Relaxed structures: HfZrCo2Zn

A uniaxial stress strained HfZrCo2Zn along [010]. Positive strain is tensile. Indices refer to the conventional cell of the ordered crystal (Imm2). The atoms and the rest of the lattice relaxed, so that the only stress is the imposed one.

HfZrCo2Zn (Imm2), relaxed in PBEsol (our DFT code):
{"group": "Imm2", "cell": {"a": 4.009, "b": 5.142, "c": 7.329}, "sites": [["Co", "4d", 0, 0.2758, 0.295], ["Hf", "2a", 0, 0, 0.9992], ["Zn", "2b", 0, 0.5, 0.7929], ["Zr", "2a", 0, 0, 0.5867]]}

HfZrCo2Zn (Imm2), relaxed in OFR2 (VASP):
{"group": "Imm2", "cell": {"a": 4.012, "b": 5.146, "c": 7.325}, "sites": [["Co", "4d", 0, 0.2769, 0.2948], ["Hf", "2a", 0, 0, 0.0001], ["Zn", "2b", 0, 0.5, 0.7928], ["Zr", "2a", 0, 0, 0.5863]]}

HfZrCo2Zn (Imm2), relaxed in HSE06 (our DFT code):
{"group": "Imm2", "cell": {"a": 4.057, "b": 5.23, "c": 7.25}, "sites": [["Co", "4d", 0, 0.2721, 0.2964], ["Hf", "2a", 0, 0, 0.9993], ["Zn", "2b", 0, 0.5, 0.7922], ["Zr", "2a", 0, 0, 0.5844]]}

HfZrCo2Zn (Imm2), relaxed in HSE12s (our DFT code):
{"group": "Imm2", "cell": {"a": 4.064, "b": 5.242, "c": 7.198}, "sites": [["Co", "4d", 0, 0.2686, 0.2982], ["Hf", "2a", 0, 0, 0.9985], ["Zn", "2b", 0, 0.5, 0.7912], ["Zr", "2a", 0, 0, 0.5827]]}

HfZrCo2Zn (Imm2), +0.75% uniaxial strain along [010], relaxed in r2SCAN (our DFT code):
{"group": "Imm2", "cell": {"a": 4.026, "b": 5.217, "c": 7.359}, "sites": [["Co", "4d", 0, 0.2774, 0.2952], ["Hf", "2a", 0, 0, 0.0001], ["Zn", "2b", 0, 0.5, 0.7925], ["Zr", "2a", 0, 0, 0.5858]]}

HfZrCo2Zn (Imm2), +0.75% uniaxial strain along [010], relaxed in PBEsol (our DFT code):
{"group": "Imm2", "cell": {"a": 3.994, "b": 5.18, "c": 7.325}, "sites": [["Co", "4d", 0, 0.2763, 0.295], ["Hf", "2a", 0, 0, 0.9992], ["Zn", "2b", 0, 0.5, 0.7928], ["Zr", "2a", 0, 0, 0.5868]]}

HfZrCo2Zn (Imm2), +0.75% uniaxial strain along [010], relaxed in OFR2 (VASP):
{"group": "Imm2", "cell": {"a": 3.997, "b": 5.184, "c": 7.321}, "sites": [["Co", "4d", 0, 0.2773, 0.2949], ["Hf", "2a", 0, 0, 0], ["Zn", "2b", 0, 0.5, 0.7925], ["Zr", "2a", 0, 0, 0.5864]]}

HfZrCo2Zn (Imm2), +0.75% uniaxial strain along [010], relaxed in HSE06 (our DFT code):
{"group": "Imm2", "cell": {"a": 4.043, "b": 5.269, "c": 7.245}, "sites": [["Co", "4d", 0, 0.2724, 0.2964], ["Hf", "2a", 0, 0, 0.9993], ["Zn", "2b", 0, 0.5, 0.7922], ["Zr", "2a", 0, 0, 0.5845]]}

HfZrCo2Zn (Imm2), +0.75% uniaxial strain along [010], relaxed in HSE12s (our DFT code):
{"group": "Imm2", "cell": {"a": 4.047, "b": 5.282, "c": 7.198}, "sites": [["Co", "4d", 0, 0.269, 0.2981], ["Hf", "2a", 0, 0, 0.9984], ["Zn", "2b", 0, 0.5, 0.7912], ["Zr", "2a", 0, 0, 0.5829]]}

HfZrCo2Zn (Imm2), +1.5% uniaxial strain along [010], relaxed in r2SCAN (our DFT code):
{"group": "Imm2", "cell": {"a": 4.01, "b": 5.256, "c": 7.356}, "sites": [["Co", "4d", 0, 0.2777, 0.2952], ["Hf", "2a", 0, 0, 0], ["Zn", "2b", 0, 0.5, 0.7924], ["Zr", "2a", 0, 0, 0.586]]}

HfZrCo2Zn (Imm2), +1.5% uniaxial strain along [010], relaxed in PBEsol (our DFT code):
{"group": "Imm2", "cell": {"a": 3.977, "b": 5.219, "c": 7.323}, "sites": [["Co", "4d", 0, 0.2767, 0.295], ["Hf", "2a", 0, 0, 0.9992], ["Zn", "2b", 0, 0.5, 0.7926], ["Zr", "2a", 0, 0, 0.5869]]}

HfZrCo2Zn (Imm2), +1.5% uniaxial strain along [010], relaxed in OFR2 (VASP):
{"group": "Imm2", "cell": {"a": 3.98, "b": 5.222, "c": 7.319}, "sites": [["Co", "4d", 0, 0.2776, 0.295], ["Hf", "2a", 0, 0, 0], ["Zn", "2b", 0, 0.5, 0.7923], ["Zr", "2a", 0, 0, 0.5866]]}

HfZrCo2Zn (Imm2), +1.5% uniaxial strain along [010], relaxed in HSE06 (our DFT code):
{"group": "Imm2", "cell": {"a": 4.029, "b": 5.308, "c": 7.241}, "sites": [["Co", "4d", 0, 0.2728, 0.2964], ["Hf", "2a", 0, 0, 0.9992], ["Zn", "2b", 0, 0.5, 0.7922], ["Zr", "2a", 0, 0, 0.5847]]}

HfZrCo2Zn (Imm2), +1.5% uniaxial strain along [010], relaxed in HSE12s (our DFT code):
{"group": "Imm2", "cell": {"a": 4.03, "b": 5.322, "c": 7.197}, "sites": [["Co", "4d", 0, 0.2694, 0.2979], ["Hf", "2a", 0, 0, 0.9984], ["Zn", "2b", 0, 0.5, 0.7912], ["Zr", "2a", 0, 0, 0.5834]]}

HfZrCo2Zn (Imm2), +2.25% uniaxial strain along [010], relaxed in r2SCAN (our DFT code):
{"group": "Imm2", "cell": {"a": 3.992, "b": 5.295, "c": 7.356}, "sites": [["Co", "4d", 0, 0.2779, 0.2952], ["Hf", "2a", 0, 0, 0.9999], ["Zn", "2b", 0, 0.5, 0.7922], ["Zr", "2a", 0, 0, 0.5862]]}

HfZrCo2Zn (Imm2), +2.25% uniaxial strain along [010], relaxed in PBEsol (our DFT code):
{"group": "Imm2", "cell": {"a": 3.957, "b": 5.257, "c": 7.327}, "sites": [["Co", "4d", 0, 0.2771, 0.295], ["Hf", "2a", 0, 0, 0.9991], ["Zn", "2b", 0, 0.5, 0.7925], ["Zr", "2a", 0, 0, 0.5872]]}

HfZrCo2Zn (Imm2), +2.25% uniaxial strain along [010], relaxed in OFR2 (VASP):
{"group": "Imm2", "cell": {"a": 3.961, "b": 5.261, "c": 7.322}, "sites": [["Co", "4d", 0, 0.2779, 0.295], ["Hf", "2a", 0, 0, 0.9998], ["Zn", "2b", 0, 0.5, 0.7921], ["Zr", "2a", 0, 0, 0.5868]]}

HfZrCo2Zn (Imm2), +2.25% uniaxial strain along [010], relaxed in HSE06 (our DFT code):
{"group": "Imm2", "cell": {"a": 4.016, "b": 5.347, "c": 7.236}, "sites": [["Co", "4d", 0, 0.2731, 0.2963], ["Hf", "2a", 0, 0, 0.9991], ["Zn", "2b", 0, 0.5, 0.7921], ["Zr", "2a", 0, 0, 0.5849]]}

HfZrCo2Zn (Imm2), +2.25% uniaxial strain along [010], relaxed in HSE12s (our DFT code):
{"group": "Imm2", "cell": {"a": 4.011, "b": 5.361, "c": 7.198}, "sites": [["Co", "4d", 0, 0.27, 0.2975], ["Hf", "2a", 0, 0, 0.9985], ["Zn", "2b", 0, 0.5, 0.7914], ["Zr", "2a", 0, 0, 0.584]]}

HfZrCo2Zn (Imm2), +2.25% uniaxial strain along [010], other dimensions held, relaxed in r2SCAN (our DFT code):
{"group": "Imm2", "cell": {"a": 4.041, "b": 5.295, "c": 7.364}, "sites": [["Co", "4d", 0, 0.2784, 0.2953], ["Hf", "2a", 0, 0, 0.0004], ["Zn", "2b", 0, 0.5, 0.7923], ["Zr", "2a", 0, 0, 0.5855]]}

HfZrCo2Zn (Imm2), +2.25% uniaxial strain along [010], other dimensions held, relaxed in PBEsol (our DFT code):
{"group": "Imm2", "cell": {"a": 4.009, "b": 5.257, "c": 7.329}, "sites": [["Co", "4d", 0, 0.2773, 0.2951], ["Hf", "2a", 0, 0, 0.9995], ["Zn", "2b", 0, 0.5, 0.7926], ["Zr", "2a", 0, 0, 0.5865]]}

HfZrCo2Zn (Imm2), +2.25% uniaxial strain along [010], other dimensions held, relaxed in OFR2 (VASP):
{"group": "Imm2", "cell": {"a": 4.013, "b": 5.261, "c": 7.324}, "sites": [["Co", "4d", 0, 0.2783, 0.295], ["Hf", "2a", 0, 0, 0.0003], ["Zn", "2b", 0, 0.5, 0.7922], ["Zr", "2a", 0, 0, 0.5861]]}

HfZrCo2Zn (Imm2), +2.25% uniaxial strain along [010], other dimensions held, relaxed in HSE06 (our DFT code):
{"group": "Imm2", "cell": {"a": 4.057, "b": 5.347, "c": 7.251}, "sites": [["Co", "4d", 0, 0.2729, 0.2965], ["Hf", "2a", 0, 0, 0.9994], ["Zn", "2b", 0, 0.5, 0.7921], ["Zr", "2a", 0, 0, 0.5843]]}

HfZrCo2Zn (Imm2), +2.25% uniaxial strain along [010], other dimensions held, relaxed in HSE12s (our DFT code):
{"group": "Imm2", "cell": {"a": 4.061, "b": 5.361, "c": 7.2}, "sites": [["Co", "4d", 0, 0.2692, 0.2987], ["Hf", "2a", 0, 0, 0.9983], ["Zn", "2b", 0, 0.5, 0.7909], ["Zr", "2a", 0, 0, 0.5823]]}
